Relaxed structures: LiNiP2O7

One point defect at a time was put into LiNiP2O7: O vacancy (site 2 of 4); O vacancy (site 4 of 4); Li-on-P antisite. The perfect cell has 33 atoms. Its lattice was held, and the atoms relaxed.

LiNiP2O7 (C2), spin-polarized, relaxed in r2SCAN:
{"group": "C2", "cell": {"a": 6.568, "b": 7.896, "c": 4.441, "beta": 106.54}, "sites": [["Li", "2a", 0, 0.4929, 0], ["Ni", "2a", 0, 0.1201, 0], ["O", "2b", 0, 0.7111, 0.5], ["O", "4c", 0.1224, 0.2985, 0.2798], ["O", "4c", 0.165, 0.9567, 0.2689], ["O", "4c", 0.2392, 0.6464, 0.1849], ["P", "4c", 0.202, 0.7801, 0.4062]]}

LiNiP2O7 (C2), spin-polarized, relaxed in PBEsol:
{"group": "C2", "cell": {"a": 6.457, "b": 7.937, "c": 4.414, "beta": 104.76}, "sites": [["Li", "2a", 0, 0.4932, 0], ["Ni", "2a", 0, 0.1221, 0], ["O", "2b", 0, 0.7069, 0.5], ["O", "4c", 0.121, 0.3009, 0.2798], ["O", "4c", 0.1682, 0.9566, 0.2675], ["O", "4c", 0.2464, 0.6439, 0.1846], ["P", "4c", 0.2067, 0.7812, 0.4067]]}

A neutral O vacancy (site 2 of 4) in LiNiP2O7 (C2), 33-atom cell, spin-polarized, relaxed in r2SCAN:
32
Lattice="-5.4039 0 -4.1294 -4.4455 -3.9478 4.3653 -4.4455 3.9478 4.3653" pbc="T T T"
P -7.342 -1.767 -1.519
O -6.934 -0.412 -0.995
O -7.873 -2.761 -0.531
Li -2.763 -0.263 -0.008
Ni -6.439 0.895 0.187
O -2.012 1.14 0.898
O -8.945 3.216 1.024
O -5.256 -0.2 1.058
O -5.982 2.298 1.286
O -2.766 -1.561 1.37
O -9.549 -1.408 1.367
O -8.243 0.762 1.413
P -5.576 -1.526 1.753
O -7.181 -1.522 1.888
P -8.972 2.142 2.032
P -8.481 -0.72 2.127
O -10.392 1.497 2.278
O -3.878 1.662 2.515
P -5.38 2.138 2.701
O -5.026 -1.548 3.144
O -8.306 2.468 3.323
O -5.476 3.506 3.319
O -11.449 -1.707 3.416
O -6.027 1.047 3.515
O -8.737 -0.488 3.568
Ni -4.429 -3.031 4.307
Li -5.419 -0.359 4.527
Li -10.96 -0.118 4.511
Ni -7.867 0.957 4.589
O -9.747 1.193 5.306
O -7.006 -0.42 5.707
P -6.922 -1.808 6.282

A neutral O vacancy (site 2 of 4) in LiNiP2O7 (C2), 33-atom cell, spin-polarized, relaxed in PBEsol:
32
Lattice="-5.3751 0 -4.2153 -4.3106 -3.9687 4.3106 -4.3106 3.9687 4.3106" pbc="T T T"
P -7.3 -1.776 -1.6
O -6.935 -0.438 -1.003
O -7.843 -2.82 -0.645
Li -2.843 -0.237 0.009
Ni -6.168 0.902 0.004
O -5.054 -0.201 0.945
O -1.903 1.094 0.897
O -8.812 3.268 0.936
O -9.393 -1.395 1.222
O -5.795 2.284 1.16
O -2.733 -1.586 1.338
O -8.131 0.79 1.284
O -7.034 -1.505 1.733
P -5.428 -1.512 1.66
P -8.804 2.155 1.917
P -8.328 -0.681 1.987
O -10.226 1.498 2.181
O -3.748 1.644 2.509
P -5.254 2.152 2.608
O -4.922 -1.549 3.083
O -8.111 2.467 3.213
O -5.36 3.529 3.233
O -11.154 -1.716 3.258
O -5.912 1.044 3.422
O -8.549 -0.466 3.452
Ni -4.356 -3.041 4.261
Li -5.207 -0.307 4.438
Li -10.739 -0.137 4.381
Ni -7.659 0.955 4.473
O -9.485 1.182 5.186
O -6.792 -0.449 5.588
P -6.66 -1.826 6.212

A neutral O vacancy (site 4 of 4) in LiNiP2O7 (C2), 33-atom cell, spin-polarized, relaxed in r2SCAN:
{"group": "C2", "cell": {"a": 12.461, "b": 7.896, "c": 6.801, "beta": 98.14}, "sites": [["Li", "2a", 0, 0.5065, 0], ["Li", "4c", 0.137, 0.9955, 0.6407], ["Ni", "2a", 0, 0.887, 0], ["Ni", "4c", 0.1554, 0.393, 0.6442], ["O", "4c", 0.0156, 0.3547, 0.7763], ["O", "4c", 0.0199, 0.0416, 0.2031], ["O", "4c", 0.0435, 0.7105, 0.1729], ["O", "4c", 0.1191, 0.1974, 0.4757], ["O", "4c", 0.1555, 0.8734, 0.8887], ["O", "4c", 0.1555, 0.5388, 0.4155], ["O", "4c", 0.1566, 0.2624, 0.1216], ["O", "4c", 0.1811, 0.8596, 0.4347], ["O", "4c", 0.1848, 0.5568, 0.8523], ["O", "4c", 0.2499, 0.201, 0.8302], ["P", "4c", 0.0665, 0.2146, 0.2625], ["P", "4c", 0.1502, 0.7048, 0.3145], ["P", "4c", 0.2272, 0.7216, 0.9308]]}

A neutral O vacancy (site 4 of 4) in LiNiP2O7 (C2), 33-atom cell, spin-polarized, relaxed in PBEsol:
{"group": "C2", "cell": {"a": 12.192, "b": 7.937, "c": 6.831, "beta": 96.9}, "sites": [["Li", "2a", 0, 0.5057, 0], ["Li", "4c", 0.133, 0.9959, 0.6459], ["Ni", "2a", 0, 0.8877, 0], ["Ni", "4c", 0.1588, 0.3924, 0.6429], ["O", "4c", 0.016, 0.0418, 0.2072], ["O", "4c", 0.0194, 0.357, 0.7718], ["O", "4c", 0.0399, 0.7105, 0.1752], ["O", "4c", 0.1195, 0.1982, 0.4761], ["O", "4c", 0.1519, 0.5385, 0.419], ["O", "4c", 0.1529, 0.2654, 0.1179], ["O", "4c", 0.1559, 0.8733, 0.8935], ["O", "4c", 0.1792, 0.8601, 0.4358], ["O", "4c", 0.1867, 0.5552, 0.852], ["O", "4c", 0.249, 0.198, 0.8282], ["P", "4c", 0.0635, 0.215, 0.2655], ["P", "4c", 0.1476, 0.7042, 0.3168], ["P", "4c", 0.2279, 0.7199, 0.9333]]}

A neutral Li-on-P antisite in LiNiP2O7 (C2), 33-atom cell, spin-polarized, relaxed in r2SCAN:
33
Lattice="-5.4039 0 -4.1294 -4.4455 -3.9478 4.3653 -4.4455 3.9478 4.3653" pbc="T T T"
O -4.718 -0.209 -2.93
P -7.406 -1.698 -1.573
O -7.453 -0.298 -0.938
Li -2.74 0.008 -0.363
O -5.018 0.617 -0.228
Ni -6.674 0.875 0.275
O -8.502 1.316 0.907
O -9.387 -1.551 1.143
O -2.725 -1.52 1.224
O -6.007 2.289 1.329
O -6.576 -0.456 1.543
P -5.931 -1.844 1.905
P -8.98 2.333 1.948
O -3.783 1.624 2.25
O -7.095 -2.655 2.427
O -10.38 1.76 2.44
P -5.221 2.174 2.669
Li -8.784 -1.981 2.873
O -4.907 -1.54 3.032
O -8.089 2.419 3.189
O -5.132 3.574 3.224
O -11.352 -1.619 3.333
O -8.444 -0.164 3.447
O -5.741 1.147 3.632
O -12.355 1.172 3.728
Li -4.222 -0.016 4.055
Ni -4.416 -2.882 4.271
Ni -7.75 1.027 4.468
Li -11.067 -0.015 4.61
O -9.703 1.344 5.123
O -6.287 -2.73 5.185
O -7.005 -0.317 5.64
P -6.807 -1.708 6.167

A neutral Li-on-P antisite in LiNiP2O7 (C2), 33-atom cell, spin-polarized, relaxed in PBEsol:
33
Lattice="-5.3751 0 -4.2153 -4.3106 -3.9687 4.3106 -4.3106 3.9687 4.3106" pbc="T T T"
O -4.708 -0.187 -2.967
P -7.429 -1.708 -1.682
O -7.485 -0.349 -1.016
Li -2.86 0.023 -0.327
O -4.943 0.61 -0.308
Ni -6.527 0.872 0.206
O -8.348 1.333 0.82
O -9.243 -1.49 1.023
O -2.728 -1.564 1.16
O -5.883 2.402 1.254
O -6.367 -0.52 1.491
P -8.845 2.359 1.847
P -5.833 -1.926 1.869
O -3.614 1.706 2.084
O -10.249 1.751 2.346
O -6.988 -2.734 2.416
P -5.059 2.27 2.55
Li -8.711 -2.009 2.718
O -4.797 -1.569 3.016
O -11.039 -1.594 3.125
O -7.958 2.44 3.104
O -8.126 -0.168 3.286
O -12.249 1.104 3.54
O -5.549 1.194 3.507
Li -4.109 0.003 4.062
Ni -4.293 -2.85 4.251
Ni -7.513 1.014 4.303
Li -10.822 -0.066 4.441
O -9.47 1.246 5.04
O -5.994 -2.799 5.074
O -6.61 -0.287 5.424
P -6.476 -1.665 6.035
O -9.241 -0.331 7.486
